CuTaNbSb3 (I212121)

CuTaNbSb3 was modelled from CuNb2Sb3 (P-4m2) by replacing 50% of the Nb by Ta in an ordered pattern.

VASP relaxed the cell in r2SCAN, with PBE PAW potentials (Cu, Nb_sv, Sb, Ta_pv), a 500 eV cutoff, Gaussian smearing of 0.1 eV. That geometry also served for the hybrid HSE06 (VASP). A copy was also relaxed with PBEsol (GPAW) and the machine-learned potential PET-OMAD-S.

Computing times, on virtual CPUs of a shared Intel Xeon server
Method | k-points | One run
r2SCAN (VASP) | 6×6×6 | not given
r2SCAN (GPAW) | 6×6×6 | 13 min on 8 CPUs
PBEsol (GPAW) | 6×6×6 | 4.5 min on 8 CPUs
mBEEF (VASP) | 6×6×6 | not given
HSE06 (VASP) | 6×6×6 | not given
PET-OMAD-S | n/a | under 1 s on 1 CPU
PBEsol+DMFT (w2dynamics) | 6×6×6 | not given
One run is the wall time to compute the 12-atom cell from scratch, at fixed geometry with those k-points, plus any analysis of its bands, orbitals and charges, which differs between methods. HSE06 (VASP) takes its exact exchange from every second k-point along each axis. DMFT's k-points and times are for primitive cells, which can have fewer atoms, and one run covers its bands and all the iterations of its loop.

HSE06 tends to make a metal's bands too wide and its moments too large, so a GGA is often nearer to measurement. The density of states is a broadened average over interpolated bands, and can be 20% or more from the value at the Fermi level itself.

The crystal is orthorhombic (I212121). Its primitive cell in POSCAR format:
CuTaNbSb3
1.0
-3.763 3.763 0
-3.7631 -3.7631 0
3.7631 0.0001 8.3779
Cu Ta Nb Sb
2 2 2 6
Direct
0 0.999 0
0.5 0.501 0
0.3792 0.8792 0.2585
0.6208 0.6208 0.7415
0.8797 0.3797 0.2593
0.1203 0.1203 0.7407
0 0.4991 0
0.5 0.0009 0
0.5584 0.0584 0.6167
0.0586 0.5586 0.6171
0.9414 0.9414 0.3829
0.4416 0.4416 0.3833

Method | Formation energy (eV/atom) | Volume per atom (Å³) | Bulk modulus (GPa) | Density of states within 0.4 eV of E_F (states/eV per atom)
r2SCAN | −0.143 | 19.77 | n/a | 0.52
HSE06 | n/a | n/a | n/a | 0.40
PBEsol | −0.179 | 19.23 | n/a | 0.55
PET-OMAD-S | −0.181 | 19.26 | 131 | n/a

It has no band gap in r2SCAN, and the states at the Fermi level are mainly Nb d and Ta d. It has none in HSE06 either. Dynamical mean-field theory (PBEsol+DMFT in w2dynamics; U = 3 eV and J = 0.48 eV on Nb d; a static U of 2 eV on Sb p) describes the paramagnet at 600 K. Such results depend on U and J, and some true Mott insulators stay metals. The paramagnet is a Fermi liquid. It has a mass enhancement of 1.1 and no large unscreened d moment.

At 0 K, PET-OMAD-S finds no imaginary vibration in a supercell of 48 atoms.